Relaxed structures from a DFT study of interstitial Na in GeTe (R3m)

They can include metastable forms and reference structures, such as a clean host or a free molecule. Learned potentials proposed many of the starting structures, and made any amorphous part.

A periodic cell (Ge25NaTe25, charge +1), relaxed in r2SCAN+rVV10:
51
Lattice="0 0 -10.8076 10.4285 6.0209 -3.6025 0 -12.0418 -3.6025" pbc="T T T"
Ge 8.298 -4.883 -14.453
Ge 10.402 -1.221 -14.459
Ge 8.317 2.189 -14.343
Te 2.1 -6.026 -12.966
Te 4.188 -2.412 -12.973
Te 0.025 -9.629 -12.94
Te 6.254 -6.032 -12.934
Te 8.362 -2.397 -12.931
Te 6.256 1.166 -12.936
Te 8.312 4.777 -12.648
Ge 4.12 -7.248 -10.89
Ge 2.076 -3.636 -10.904
Ge 6.209 -3.604 -10.926
Ge 8.335 -0.08 -10.883
Ge 6.343 3.642 -10.934
Ge 4.157 -0.034 -10.822
Ge 10.367 3.578 -10.847
Te 8.364 -4.649 -9.512
Te 2.092 -8.426 -9.372
Te 6.278 -1.22 -9.362
Te 0.037 -4.84 -9.325
Te 4.206 -4.839 -9.336
Te 2.123 -1.216 -9.339
Te 4.145 2.369 -9.29
Te 8.347 2.384 -9.331
Ge 8.546 4.913 -7.654
Ge 2.254 1.277 -7.374
Ge 0.045 -9.613 -7.31
Ge 2.074 -6.039 -7.26
Ge 4.164 -2.454 -7.263
Ge 8.334 -2.437 -7.3
Ge 6.236 1.138 -7.288
Ge 6.076 -5.971 -7.141
Te 0.027 -7.24 -5.766
Te 4.2 -0.032 -5.77
Te 6.105 3.502 -5.804
Te 4.155 -7.241 -5.734
Te 2.126 -3.633 -5.732
Te 6.273 -3.605 -5.724
Te 0.023 -0.007 -5.735
Te 8.36 0.009 -5.73
Na 8.395 4.819 -4.683
Ge 4.31 2.464 -3.811
Ge 0 -4.894 -3.721
Ge 4.115 -4.816 -3.68
Ge 2.145 -1.206 -3.716
Ge 6.257 -1.242 -3.654
Ge 2.068 -8.457 -3.615
Te 0.175 -2.503 -2.315
Te 2.084 1.18 -2.09
Ge 0.313 0.16 -0.126

A periodic cell (Ge25NaTe25, charge -1), relaxed in r2SCAN+rVV10:
51
Lattice="0 0 -10.8076 10.4285 6.0209 -3.6025 0 -12.0418 -3.6025" pbc="T T T"
Te 10.405 -3.626 -16.447
Ge 8.386 -4.705 -14.627
Te 2.084 -6.03 -12.86
Te 4.143 -2.458 -12.864
Te 6.245 1.184 -12.88
Te 8.336 4.811 -12.886
Te 6.222 -6.01 -12.847
Te 8.298 -2.424 -12.835
Ge 4.242 -6.84 -11.09
Ge 6.344 -3.589 -10.963
Ge 10.42 -3.529 -10.965
Ge 4.24 -0.002 -11.035
Ge 6.235 3.596 -10.976
Ge 0.054 -7.189 -10.881
Ge 2.105 -3.634 -10.945
Ge 8.407 -0.002 -10.936
Na 4.179 -9.627 -10.308
Te 4.153 2.396 -9.593
Te 6.249 -1.2 -9.257
Te 10.371 -1.205 -9.263
Te 10.353 5.975 -9.342
Te 0.002 -4.834 -9.235
Te 4.136 -4.802 -9.24
Te 8.313 -4.803 -9.222
Te 2.064 -1.223 -9.239
Te 8.332 2.369 -9.244
Te 1.88 -8.374 -9.134
Te 6.407 -8.341 -9.128
Ge 6.626 1.068 -7.482
Ge 2.078 -5.998 -7.37
Ge 6.312 -5.977 -7.369
Ge 0.117 -2.432 -7.416
Ge 4.229 -2.386 -7.28
Ge 8.34 -2.385 -7.346
Ge 1.781 1.02 -7.322
Ge 8.292 4.784 -7.144
Te 2.027 -10.87 -5.661
Te 4.15 -7.225 -5.677
Te 2.053 -3.648 -5.626
Te 6.243 -3.602 -5.63
Te 8.339 -0.04 -5.634
Te 10.423 3.573 -5.619
Te 4.115 -0.207 -5.532
Ge 2.125 -8.373 -3.832
Ge 0.062 -4.76 -3.755
Ge 2.153 -1.257 -3.763
Ge 6.271 -1.229 -3.762
Ge 8.409 2.428 -3.77
Ge 4.206 -4.763 -3.729
Ge 10.377 5.986 -3.655
Ge 4.089 2.356 -3.499

A periodic cell (Ge25NaTe25, atomic moments summing to 0.5 μB), relaxed in r2SCAN+rVV10:
51
Lattice="0 0 -10.8076 10.4285 6.0209 -3.6025 0 -12.0418 -3.6025" pbc="T T T"
Te 10.395 -3.636 -16.434
Ge 8.418 -4.689 -14.652
Te 2.073 -6.045 -12.852
Te 4.122 -2.463 -12.868
Te 6.228 1.183 -12.874
Te 8.331 4.81 -12.892
Te 6.221 -6.018 -12.841
Te 8.291 -2.428 -12.841
Te 10.403 1.184 -12.834
Ge 4.284 -6.866 -11.1
Ge 4.294 0.044 -11.064
Ge 0.043 -7.19 -10.882
Ge 2.111 -3.628 -10.934
Ge 6.338 -3.579 -10.948
Ge 8.418 -0.005 -10.931
Ge 6.261 3.612 -10.936
Te 4.157 2.398 -9.584
Te 4.132 -4.81 -9.264
Te 6.23 -1.204 -9.251
Te 10.359 -1.222 -9.266
Te 10.336 5.967 -9.335
Te 8.296 -4.821 -9.213
Te 2.049 -1.224 -9.229
Te 8.326 2.373 -9.236
Te 1.861 -8.384 -9.133
Ge 6.624 1.115 -7.492
Ge 0.011 -9.572 -7.369
Ge 2.08 -6.014 -7.356
Ge 6.356 -5.973 -7.379
Ge 0.15 -2.411 -7.441
Ge 4.223 -2.393 -7.28
Ge 8.347 -2.384 -7.334
Ge 1.766 1.014 -7.307
Ge 8.284 4.781 -7.15
Na 4.156 2.397 -6.69
Te 4.138 -7.24 -5.673
Te 8.328 -0.036 -5.658
Te 2.044 -3.656 -5.636
Te 6.227 -3.625 -5.63
Te 10.403 3.573 -5.613
Te 4.101 -0.22 -5.527
Te 6.391 3.691 -5.542
Ge 2.19 -8.347 -3.861
Ge 2.144 -1.23 -3.767
Ge 8.439 2.468 -3.776
Ge 0.068 -4.771 -3.74
Ge 4.211 -4.755 -3.726
Ge 6.26 -1.218 -3.746
Ge 10.389 5.993 -3.658
Ge 4.093 2.359 -3.499
Te 2.021 1.166 -2.06

A periodic cell (Ge25NaTe25, charge +1), relaxed in r2SCAN+rVV10:
51
Lattice="0 0 -10.8076 10.4285 6.0209 -3.6025 0 -12.0418 -3.6025" pbc="T T T"
Te 8.341 -7.164 -16.573
Te 10.421 -3.606 -16.563
Ge 6.168 -8.47 -14.516
Ge 8.28 -4.854 -14.418
Na 8.356 -0.017 -13.989
Te 4.139 -9.623 -12.992
Te 4.101 -2.447 -12.973
Te 2.054 -6.04 -12.94
Te 6.224 -6.042 -12.936
Te 8.334 -2.609 -12.867
Te 6.091 1.3 -12.89
Ge 0.294 -7.394 -11.008
Ge 4.15 -7.199 -10.902
Ge 10.343 -3.669 -10.907
Ge 6.256 -3.646 -10.941
Ge 4.132 0.018 -10.936
Ge 10.415 3.57 -10.918
Ge 2.07 -3.622 -10.821
Ge 8.29 -0.036 -10.797
Te 2.142 -8.456 -9.373
Te 8.331 -4.85 -9.387
Te 6.231 -1.215 -9.374
Te 10.418 -1.21 -9.377
Te 8.337 2.403 -9.384
Te 4.185 -4.828 -9.339
Te 0.162 -4.718 -9.268
Te 2.091 -1.184 -9.346
Ge 8.288 -2.458 -7.362
Ge 6.172 1.179 -7.355
Ge 10.391 1.185 -7.389
Ge 2.046 -6 -7.318
Ge 6.149 -6.045 -7.271
Ge 4.124 -2.438 -7.284
Ge 2.013 1.131 -7.276
Ge 8.287 4.776 -7.278
Ge 4.103 -9.67 -7.223
Te 8.315 -0.012 -6.044
Te 2.086 -3.611 -5.76
Te 6.258 3.601 -5.753
Te 2.05 -10.856 -5.726
Te 4.157 -7.219 -5.735
Te 6.236 -3.604 -5.729
Te 0.004 -0.01 -5.735
Te 4.166 -0.023 -5.736
Te 10.394 3.591 -5.733
Ge 8.293 2.726 -3.772
Ge 2.025 -8.461 -3.678
Ge 4.161 -4.884 -3.699
Ge 5.964 -1.371 -3.729
Ge 1.998 -1.194 -3.681
Ge 0.011 -0.034 -0.098

A periodic cell (Ge25NaTe25, atomic moments summing to 0.5 μB), relaxed in r2SCAN+rVV10:
51
Lattice="0 0 -10.8076 10.4285 6.0209 -3.6025 0 -12.0418 -3.6025" pbc="T T T"
Te 10.426 -3.602 -16.52
Ge 8.253 -4.811 -14.482
Ge 10.392 -1.223 -14.443
Te 4.33 -2.496 -13.072
Te 6.252 -6.032 -12.955
Te 8.337 -2.402 -12.952
Te 4.162 -9.638 -12.895
Te 2.078 -5.993 -12.919
Te 6.24 1.196 -12.871
Te 10.382 1.174 -12.901
Te 8.298 4.791 -12.906
Na 2.1 -1.221 -11.874
Ge 8.305 -7.235 -10.918
Ge 6.196 -3.61 -10.909
Ge 10.37 -3.601 -10.896
Ge 4.43 0.156 -10.914
Ge 4.126 -7.243 -10.842
Ge 8.275 -0.009 -10.821
Ge 6.215 3.568 -10.834
Ge 2.017 -3.838 -10.734
Te 2.09 -8.412 -9.316
Te 6.254 -8.419 -9.347
Te 4.178 -4.827 -9.313
Te 8.361 -4.829 -9.316
Te 6.244 -1.212 -9.292
Te 10.417 -1.206 -9.346
Te 8.273 2.372 -9.268
Te 10.42 6.016 -9.312
Te 2.034 -1.236 -9.028
Ge 2.036 -6.087 -7.27
Ge 0.047 -2.38 -7.314
Ge 4.1 -2.398 -7.276
Ge 2.065 1.149 -7.284
Ge 6.316 1.241 -7.326
Ge 10.389 1.186 -7.312
Ge 6.226 -6.047 -7.238
Ge 10.2 -5.96 -7.159
Ge 8.306 -2.433 -7.239
Te 2.089 -10.669 -5.86
Te 10.243 3.512 -5.78
Te 4.173 -7.238 -5.748
Te 2.078 -3.62 -5.707
Te 6.278 -3.618 -5.712
Te 4.133 -0.022 -5.688
Te 8.351 -0.005 -5.747
Ge 2.096 -1.165 -4.007
Ge 8.37 2.432 -3.812
Ge 2.058 -8.461 -3.69
Ge 4.148 -4.872 -3.696
Ge 6.281 -1.186 -3.71
Ge 4.2 2.422 -3.711

A periodic cell (Ge25NaTe25, charge -1), relaxed in r2SCAN+rVV10:
51
Lattice="0 0 -10.8076 10.4285 6.0209 -3.6025 0 -12.0418 -3.6025" pbc="T T T"
Te 8.234 -7.166 -16.067
Te 10.149 -3.534 -16.049
Ge 6.297 -8.379 -14.483
Ge 0.496 -11.218 -14.402
Ge 8.282 -4.802 -14.414
Ge 8.302 2.243 -14.365
Ge 10.386 -1.159 -14.346
Te 2.068 -6.045 -12.854
Te 10.411 -5.991 -12.858
Te 4.179 -2.373 -12.922
Te 6.282 1.246 -12.906
Te 4.079 -9.643 -12.827
Te 6.167 -6.016 -12.759
Te 8.304 -2.318 -12.795
Ge 8.348 -7.171 -11.101
Ge 2.025 -3.723 -11.007
Ge 4.201 -7.201 -10.938
Ge 6.247 -3.592 -10.902
Ge 8.338 -0.068 -10.839
Ge 4.15 -0.027 -10.771
Ge 10.335 3.651 -10.837
Te 6.287 -8.357 -9.38
Te 8.391 -4.57 -9.415
Te 2.115 -8.355 -9.292
Te 4.199 -4.774 -9.259
Te 0.024 -4.725 -9.269
Te 2.058 -1.065 -9.317
Te 6.287 -1.146 -9.274
Te 8.356 2.446 -9.258
Ge 0.069 -9.567 -7.386
Ge 2.091 -6.104 -7.277
Ge 4.102 -2.41 -7.306
Ge 10.42 1.134 -7.277
Ge 2.126 1.217 -7.338
Ge 6.224 1.233 -7.313
Ge 6.024 -5.992 -7.221
Ge 8.257 -2.451 -7.152
Te 0.058 -7.249 -5.716
Te 4.146 -7.234 -5.691
Te 2.137 -3.61 -5.721
Te 6.201 -3.558 -5.675
Te 4.221 0.06 -5.734
Te 8.34 0.108 -5.645
Na 8.764 5.019 -4.397
Ge 1.969 -9.041 -3.877
Ge 2.154 -1.317 -3.85
Ge 4.294 2.447 -3.897
Ge 6.21 -1.237 -3.652
Ge 4.046 -4.876 -3.578
Te 2.302 1.24 -2.412
Te 0.2 -2.477 -2.308

A periodic cell (Ge50NaTe50, charge +1), relaxed in r2SCAN+rVV10:
101
Lattice="10.4285 -6.0209 -7.205 0 12.0418 -7.205 10.4285 6.0209 7.205" pbc="T T T"
Ge 10.561 6.102 -14.233
Ge 10.44 3.538 -10.843
Ge 8.356 7.16 -10.817
Ge 12.522 7.167 -10.831
Te 16.578 9.608 -9.612
Te 10.443 -1.108 -9.367
Te 8.354 2.469 -9.356
Te 12.542 2.464 -9.358
Te 6.257 6.075 -9.361
Te 10.441 6.07 -9.362
Te 14.596 6.076 -9.365
Te 4.185 9.714 -9.371
Te 12.512 9.713 -9.36
Te 8.35 9.731 -9.32
Na 18.783 10.867 -8.321
Ge 10.451 8.343 -7.262
Ge 6.271 8.354 -7.253
Ge 14.621 8.371 -7.287
Ge 8.363 11.868 -7.322
Ge 4.207 11.98 -7.269
Ge 12.523 11.972 -7.267
Ge 10.417 1.163 -7.248
Ge 8.354 4.767 -7.225
Ge 12.521 4.764 -7.244
Ge 16.584 12.107 -7.001
Te 8.353 0.082 -5.761
Te 12.501 0.08 -5.79
Te 6.269 3.687 -5.758
Te 10.432 3.688 -5.751
Te 14.594 3.68 -5.779
Te 4.157 7.291 -5.791
Te 8.349 7.29 -5.758
Te 12.54 7.287 -5.792
Te 16.685 7.26 -5.775
Te 6.269 10.859 -5.812
Te 10.439 10.851 -5.821
Te 10.453 -3.49 -5.742
Te 2.141 10.915 -5.699
Te 14.557 10.904 -5.695
Te 18.767 10.974 -5.475
Ge 14.534 -1.246 -3.749
Ge 16.665 2.41 -3.687
Ge 6.278 5.951 -3.663
Ge 10.441 5.958 -3.658
Ge 6.243 13.143 -3.693
Ge 10.466 13.129 -3.702
Ge 6.281 -1.205 -3.582
Ge 10.433 -1.205 -3.581
Ge 4.158 2.358 -3.621
Ge 8.358 2.354 -3.65
Ge 12.556 2.359 -3.624
Ge 2.111 5.973 -3.638
Ge 14.602 5.979 -3.632
Ge 18.784 5.971 -3.646
Ge 4.19 9.563 -3.63
Ge 8.353 9.557 -3.638
Ge 12.524 9.565 -3.62
Ge 16.716 9.568 -3.631
Ge 14.616 13.19 -3.632
Te 10.563 15.627 -2.423
Te 18.777 1.458 -2.256
Te 2.064 1.256 -2.155
Te 14.638 1.262 -2.157
Te 4.179 4.885 -2.168
Te 8.353 4.886 -2.183
Te 12.522 4.886 -2.161
Te 16.685 4.913 -2.166
Te 6.27 8.485 -2.162
Te 10.423 8.485 -2.156
Te 8.347 12.129 -2.152
Te 12.534 12.101 -2.159
Te 6.254 1.299 -2.145
Te 10.445 1.297 -2.145
Te 14.583 8.487 -2.137
Ge 2.111 3.581 -0.074
Ge 6.247 3.576 -0.052
Ge 10.464 3.571 -0.061
Ge 14.609 3.567 -0.079
Ge 18.787 3.562 -0.091
Ge 4.149 7.187 -0.06
Ge 8.35 7.189 -0.068
Ge 12.577 7.188 -0.067
Ge 6.258 10.748 -0.067
Ge 10.456 10.745 -0.069
Ge 12.52 14.395 -0.07
Ge 16.733 7.183 -0.05
Ge 14.623 10.778 -0.043
Ge 8.345 14.209 -0.016
Te 8.354 2.439 1.38
Te 4.166 2.482 1.419
Te 12.537 2.476 1.408
Te 6.255 6.114 1.424
Te 10.433 6.111 1.42
Te 14.635 6.1 1.409
Te 8.349 9.706 1.412
Te 12.534 9.702 1.424
Te 10.437 13.284 1.428
Te 16.683 2.528 1.464
Ge 8.402 4.613 3.179
Ge 12.618 4.779 3.439
Ge 10.471 8.427 3.523

A periodic cell (Ge50NaTe50, charge -1), relaxed in r2SCAN+rVV10:
101
Lattice="10.4285 -6.0209 -7.205 0 12.0418 -7.205 10.4285 6.0209 7.205" pbc="T T T"
Ge 10.412 3.551 -10.861
Ge 8.311 7.15 -10.861
Ge 12.572 7.183 -10.938
Te 14.637 6.078 -9.454
Te 10.394 -1.216 -9.411
Te 12.497 2.413 -9.435
Te 8.289 2.458 -9.394
Te 6.194 6.067 -9.369
Te 10.394 6.094 -9.407
Te 4.133 9.679 -9.375
Te 8.29 9.691 -9.392
Te 12.504 9.696 -9.407
Te 16.711 9.714 -9.416
Ge 8.37 4.734 -7.519
Ge 12.638 4.664 -7.482
Ge 14.737 8.419 -7.511
Ge 10.483 8.423 -7.446
Ge 10.413 1.082 -7.314
Ge 6.207 8.392 -7.327
Ge 16.611 11.966 -7.275
Ge 12.472 -2.499 -7.178
Ge 8.375 11.933 -7.234
Ge 12.496 11.94 -7.243
Ge 4.129 11.993 -7.187
Te 12.666 7.259 -6.172
Te 10.566 3.574 -6.076
Te 8.34 7.437 -5.958
Te 6.257 3.663 -5.868
Te 14.584 3.644 -5.787
Te 4.159 7.24 -5.789
Te 16.656 7.305 -5.805
Te 14.569 10.849 -5.792
Te 2.046 10.88 -5.754
Te 6.234 10.899 -5.76
Te 18.713 10.895 -5.778
Te 10.346 -3.571 -5.722
Te 12.448 0.036 -5.731
Te 8.307 0.086 -5.74
Te 10.426 10.853 -5.742
Na 8.79 5.052 -4.45
Ge 12.394 8.847 -3.858
Ge 6.215 -1.302 -3.676
Ge 10.43 -1.293 -3.658
Ge 14.647 -1.236 -3.715
Ge 4.157 2.325 -3.653
Ge 12.463 2.369 -3.66
Ge 2.05 5.888 -3.681
Ge 18.757 5.894 -3.679
Ge 4.152 9.529 -3.722
Ge 16.63 9.568 -3.672
Ge 6.305 13.194 -3.701
Ge 8.276 2.229 -3.593
Ge 16.679 2.304 -3.644
Ge 14.643 5.912 -3.587
Ge 11.019 6.682 -3.579
Ge 10.461 13.141 -3.604
Ge 14.485 13.146 -3.606
Ge 8.308 9.536 -3.532
Ge 6.169 5.959 -3.361
Te 2.081 1.243 -2.167
Te 18.753 1.245 -2.151
Te 10.388 1.254 -2.159
Te 14.531 1.267 -2.172
Te 14.564 8.412 -2.218
Te 8.32 12.097 -2.156
Te 10.424 15.712 -2.168
Te 6.226 1.223 -2.147
Te 4.071 4.823 -2.084
Te 16.695 4.831 -2.14
Te 12.516 4.93 -2.124
Te 6.161 8.486 -2.104
Te 12.46 12.047 -2.106
Te 8.169 4.889 -1.721
Te 10.14 8.525 -1.746
Ge 16.683 7.169 -0.068
Ge 14.579 10.756 -0.077
Ge 12.517 14.286 -0.115
Ge 6.293 3.55 -0.03
Ge 10.424 3.524 -0.018
Ge 14.578 3.542 -0.03
Ge 18.716 3.529 -0.027
Ge 4.163 7.119 0.039
Ge 12.496 7.131 -0.005
Ge 8.329 7.172 0.001
Ge 6.265 10.787 0.006
Ge 8.343 14.391 -0.03
Ge 10.395 17.977 -0.027
Ge 10.398 10.811 0.072
Te 14.584 6.074 1.449
Te 4.069 2.431 1.518
Te 8.341 2.437 1.462
Te 12.508 2.431 1.464
Te 16.636 2.441 1.459
Te 10.4 6.05 1.472
Te 12.498 9.674 1.468
Te 10.41 13.342 1.481
Te 6.154 6.02 1.572
Te 8.275 9.72 1.559
Ge 12.512 4.744 3.549
Ge 8.382 4.754 3.523
Ge 10.422 8.336 3.56

A periodic cell (Ge50NaTe50, atomic moments summing to 0.5 μB), relaxed in r2SCAN+rVV10:
101
Lattice="10.4285 -6.0209 -7.205 0 12.0418 -7.205 10.4285 6.0209 7.205" pbc="T T T"
Ge 10.306 6.078 -14.221
Ge 10.432 3.54 -10.821
Ge 8.339 7.159 -10.823
Ge 12.516 7.168 -10.801
Te 4.349 9.562 -9.514
Te 10.421 -1.117 -9.354
Te 12.518 2.461 -9.353
Te 14.612 6.064 -9.357
Te 8.308 2.454 -9.342
Te 6.267 6.063 -9.346
Te 10.425 6.068 -9.349
Te 8.364 9.702 -9.341
Te 12.511 9.738 -9.299
Te 16.678 9.715 -9.35
Na 2.093 10.856 -8.347
Ge 14.605 8.349 -7.257
Ge 6.212 8.392 -7.317
Ge 12.504 11.896 -7.301
Ge 8.354 11.971 -7.259
Ge 10.443 1.169 -7.236
Ge 8.347 4.761 -7.232
Ge 12.512 4.76 -7.22
Ge 10.405 8.332 -7.23
Ge 16.657 11.979 -7.25
Ge 4.292 12.091 -7.009
Te 8.365 0.08 -5.767
Te 6.272 3.672 -5.762
Te 4.179 7.258 -5.776
Te 8.325 7.264 -5.755
Te 16.707 7.282 -5.78
Te 10.43 10.85 -5.806
Te 14.591 10.855 -5.801
Te 10.415 -3.507 -5.734
Te 12.513 0.095 -5.738
Te 10.431 3.684 -5.741
Te 14.6 3.689 -5.731
Te 12.522 7.283 -5.749
Te 6.31 10.895 -5.682
Te 18.715 10.902 -5.689
Te 2.093 10.963 -5.475
Ge 6.334 -1.273 -3.708
Ge 4.198 2.417 -3.657
Ge 10.41 5.968 -3.676
Ge 10.407 13.118 -3.684
Ge 14.627 13.142 -3.674
Ge 10.431 -1.207 -3.577
Ge 14.575 -1.21 -3.574
Ge 8.307 2.353 -3.616
Ge 12.509 2.358 -3.643
Ge 16.712 2.358 -3.614
Ge 14.57 5.946 -3.637
Ge 2.082 5.959 -3.633
Ge 6.28 5.975 -3.632
Ge 18.748 5.968 -3.627
Ge 8.36 9.531 -3.624
Ge 4.179 9.551 -3.634
Ge 12.511 9.553 -3.634
Ge 16.666 9.564 -3.618
Ge 6.262 13.18 -3.625
Te 10.299 15.615 -2.411
Te 2.089 1.478 -2.209
Te 8.35 4.881 -2.152
Te 12.503 4.882 -2.162
Te 6.234 1.256 -2.132
Te 10.418 1.288 -2.136
Te 14.605 1.3 -2.136
Te 18.802 1.263 -2.13
Te 4.182 4.918 -2.148
Te 16.678 4.879 -2.149
Te 6.302 8.468 -2.123
Te 10.449 8.473 -2.134
Te 14.584 8.481 -2.14
Te 8.338 12.08 -2.148
Te 12.52 12.119 -2.131
Ge 2.084 3.562 -0.078
Ge 6.27 3.565 -0.06
Ge 10.401 3.573 -0.058
Ge 8.311 7.17 -0.067
Ge 12.517 7.163 -0.063
Ge 10.415 10.744 -0.052
Ge 14.609 10.74 -0.055
Ge 8.345 14.39 -0.081
Ge 14.599 3.583 -0.044
Ge 18.742 3.566 -0.049
Ge 4.142 7.192 -0.025
Ge 16.716 7.179 -0.037
Ge 6.253 10.784 -0.021
Ge 12.505 14.221 0.003
Te 8.337 2.475 1.431
Te 12.51 2.455 1.413
Te 16.683 2.478 1.441
Te 6.241 6.098 1.42
Te 8.335 9.687 1.439
Te 12.516 9.688 1.427
Te 10.415 13.279 1.447
Te 4.188 2.517 1.476
Te 10.453 6.079 1.457
Te 14.598 6.106 1.459
Ge 12.474 4.643 3.174
Ge 8.252 4.784 3.47
Ge 10.399 8.43 3.549

A periodic cell (Ge50NaTe50, charge +1), relaxed in r2SCAN+rVV10:
101
Lattice="10.4285 -6.0209 -7.205 0 12.0418 -7.205 10.4285 6.0209 7.205" pbc="T T T"
Ge 10.584 6.105 -14.291
Ge 10.431 3.626 -10.832
Ge 8.355 7.199 -10.833
Ge 12.523 7.232 -10.843
Te 16.564 9.56 -9.585
Te 10.449 -1.169 -9.375
Te 8.356 2.423 -9.368
Te 12.549 2.407 -9.353
Te 6.266 6.029 -9.375
Te 10.443 6.03 -9.378
Te 14.601 6.012 -9.386
Te 4.197 9.647 -9.381
Te 12.51 9.636 -9.383
Te 8.357 9.665 -9.353
Na 18.793 10.831 -8.328
Ge 14.545 1.239 -7.269
Ge 14.614 8.442 -7.272
Ge 8.351 11.944 -7.286
Ge 6.298 1.224 -7.244
Ge 10.415 1.228 -7.239
Ge 8.354 4.833 -7.218
Ge 12.513 4.828 -7.248
Ge 6.265 8.406 -7.242
Ge 10.447 8.412 -7.244
Ge 16.554 12.114 -7.086
Te 8.357 -0.001 -5.797
Te 12.498 0.027 -5.796
Te 6.276 3.632 -5.772
Te 10.435 3.633 -5.766
Te 14.583 3.634 -5.802
Te 4.171 7.24 -5.799
Te 8.355 7.236 -5.76
Te 12.536 7.242 -5.791
Te 6.271 10.815 -5.804
Te 10.437 10.819 -5.81
Te 10.456 -3.566 -5.748
Te 16.671 7.199 -5.746
Te 2.143 10.835 -5.749
Te 14.557 10.84 -5.749
Te 18.78 10.843 -5.502
Ge 14.537 -1.173 -3.7
Ge 16.666 2.474 -3.693
Ge 6.243 13.168 -3.705
Ge 10.471 13.172 -3.708
Ge 6.284 -1.181 -3.609
Ge 10.423 -1.179 -3.608
Ge 4.175 2.412 -3.617
Ge 8.354 2.421 -3.646
Ge 12.534 2.401 -3.615
Ge 2.122 6.024 -3.609
Ge 6.279 6.028 -3.639
Ge 10.432 6.026 -3.632
Ge 14.584 6.025 -3.607
Ge 18.785 6.044 -3.626
Ge 4.19 9.614 -3.613
Ge 12.516 9.609 -3.613
Ge 16.704 9.645 -3.624
Ge 8.355 9.652 -3.612
Ge 14.613 13.262 -3.63
Te 18.786 1.367 -2.353
Te 10.582 15.58 -2.384
Te 2.074 1.206 -2.156
Te 6.266 1.228 -2.168
Te 10.441 1.228 -2.163
Te 14.637 1.203 -2.157
Te 4.196 4.822 -2.163
Te 8.354 4.825 -2.18
Te 12.515 4.817 -2.161
Te 16.689 4.849 -2.171
Te 6.282 8.438 -2.163
Te 10.429 8.441 -2.159
Te 12.535 12.035 -2.18
Te 8.354 12.083 -2.16
Te 14.586 8.426 -2.143
Ge 4.207 0.015 -0.053
Ge 12.503 0.024 -0.058
Ge 14.605 3.639 -0.05
Ge 18.782 3.59 -0.087
Ge 12.583 7.26 -0.07
Ge 12.517 14.455 -0.075
Ge 2.107 3.641 -0.047
Ge 6.259 3.62 -0.043
Ge 10.444 3.622 -0.044
Ge 8.351 7.241 -0.044
Ge 6.26 10.82 -0.044
Ge 10.454 10.817 -0.047
Ge 14.628 10.85 -0.043
Ge 8.351 14.275 0.113
Te 4.176 2.412 1.41
Te 8.352 2.404 1.398
Te 12.531 2.419 1.409
Te 6.257 6.038 1.41
Te 10.448 6.04 1.405
Te 14.639 6.051 1.402
Te 8.357 9.644 1.418
Te 12.552 9.658 1.4
Te 16.681 2.449 1.451
Te 10.465 13.215 1.458
Ge 8.353 4.754 3.19
Ge 12.602 4.858 3.502
Ge 10.477 8.498 3.514

A periodic cell (Ge50NaTe50, charge -1), relaxed in r2SCAN+rVV10:
101
Lattice="10.4285 -6.0209 -7.205 0 12.0418 -7.205 10.4285 6.0209 7.205" pbc="T T T"
Ge 10.402 3.565 -10.906
Ge 8.299 7.211 -10.864
Ge 12.574 7.221 -10.946
Te 12.491 2.344 -9.458
Te 14.634 6.006 -9.468
Te 10.407 -1.249 -9.415
Te 8.302 2.389 -9.4
Te 6.197 6.001 -9.382
Te 10.386 6.002 -9.441
Te 4.121 9.647 -9.383
Te 8.294 9.641 -9.417
Te 12.512 9.648 -9.44
Te 16.704 9.655 -9.408
Ge 12.621 4.719 -7.54
Ge 8.402 4.858 -7.505
Ge 10.449 8.493 -7.474
Ge 14.683 8.468 -7.398
Ge 10.407 1.119 -7.336
Ge 6.186 8.478 -7.327
Ge 12.465 -2.456 -7.178
Ge 4.092 12.026 -7.173
Ge 8.374 12 -7.212
Ge 12.499 12.008 -7.214
Ge 16.608 12.01 -7.226
Ge 20.83 12.013 -7.205
Te 12.561 7.144 -6.22
Te 10.583 3.532 -6.06
Te 8.34 7.394 -6.026
Te 12.469 -0.02 -5.773
Te 6.263 3.617 -5.825
Te 14.577 3.61 -5.815
Te 4.173 7.194 -5.782
Te 16.66 7.23 -5.797
Te 2.03 10.805 -5.753
Te 6.22 10.836 -5.773
Te 10.435 10.787 -5.772
Te 14.569 10.793 -5.771
Te 18.718 10.834 -5.764
Te 10.356 -3.621 -5.732
Te 8.326 0.025 -5.736
Na 8.837 5.079 -4.461
Ge 6.213 -1.236 -3.672
Ge 10.413 -1.206 -3.665
Ge 14.617 -1.179 -3.67
Ge 4.164 2.389 -3.651
Ge 12.474 2.411 -3.652
Ge 2.051 5.969 -3.695
Ge 18.76 5.966 -3.664
Ge 11.179 6.625 -3.665
Ge 4.153 9.599 -3.718
Ge 6.303 13.263 -3.68
Ge 16.679 2.387 -3.641
Ge 14.635 5.975 -3.571
Ge 12.354 8.901 -3.601
Ge 8.297 9.625 -3.567
Ge 16.626 9.61 -3.636
Ge 10.476 13.224 -3.58
Ge 14.482 13.228 -3.589
Ge 8.256 2.333 -3.442
Ge 6.159 5.975 -3.443
Te 2.068 1.201 -2.173
Te 14.565 1.217 -2.183
Te 18.757 1.205 -2.165
Te 16.696 4.78 -2.153
Te 8.327 12.06 -2.164
Te 10.414 15.67 -2.152
Te 6.189 1.151 -2.121
Te 10.403 1.185 -2.135
Te 4.088 4.777 -2.131
Te 12.55 4.8 -2.13
Te 6.179 8.428 -2.135
Te 14.597 8.354 -2.1
Te 12.473 12.037 -2.091
Te 8.178 4.753 -1.776
Te 10.18 8.533 -1.838
Ge 12.506 14.289 -0.131
Ge 6.265 3.582 -0.019
Ge 10.411 3.593 0.002
Ge 14.58 3.606 -0.003
Ge 18.724 3.619 0.006
Ge 4.15 7.199 -0.014
Ge 8.299 7.195 0.035
Ge 12.498 7.211 -0.01
Ge 16.68 7.222 -0.018
Ge 6.264 10.821 -0.023
Ge 10.409 10.817 -0.006
Ge 14.603 10.816 -0.046
Ge 8.332 14.434 -0.016
Te 12.503 9.615 1.438
Te 4.066 2.367 1.513
Te 8.337 2.378 1.461
Te 12.509 2.377 1.465
Te 16.646 2.399 1.456
Te 6.175 5.981 1.49
Te 10.399 5.997 1.464
Te 14.573 6.021 1.451
Te 8.305 9.649 1.49
Te 10.402 13.266 1.462
Ge 8.367 4.832 3.564
Ge 12.484 4.817 3.576
Ge 10.412 8.396 3.558
